Crystal record: Al5As3Sb2 (C2)

Al5As3Sb2 was modelled from Ga5As3Sb2 (C2; itself made from GaAs by substitution) by replacing Ga by Al.

How was it computed?
We optimised the atoms and lattice with plane-wave PBE in VASP, keeping the symmetry. For comparison we relaxed it with the machine-learned potential PET-OMAD-S+D3(BJ).

Computing times, on virtual CPUs of a shared server
Method | k-points | One run
PBE (VASP) | 5×5×4 | 3.4 min on 1 CPU
PET-OMAD-S+D3(BJ) | n/a | under 1 s on 1 CPU
One run is the wall time to compute the 10-atom cell from scratch, at fixed geometry with those k-points, plus any analysis of its bands, orbitals and charges, which differs between methods.

Where are the atoms?
Monoclinic, C2 (No. 5), with a = 13.234 Å, b = 5.931 Å, c = 9.363 Å, β = 134.9°
Al 4c (0.4149, 0.201, 0.219), 4c (0.1951, 0.215, 0.586), 2a (0, 0.167, 0)
As 2b (0, 0.450, 1/2), 4c (0.1048, 0.951, 0.308)
Sb 4c (0.1997, 0.450, 0.103)

What does the calculation predict?
Property | PBE | PET-OMAD-S+D3(BJ)
Band gap (eV) | 1.31 | n/a
Formation energy (eV/atom) | −0.342 | −0.214
Volume per atom (Å³) | 26.04 | 24.44
Bulk modulus (GPa) | n/a | 64
Harmonic-mean hole mass (m_e) | 0.22 | n/a

In PBE the gap is indirect; the valence edge is mainly As p and Sb p.

What is known of its stability?
At 0 K, PET-OMAD-S+D3(BJ) finds no imaginary vibration in a supercell of 40 atoms.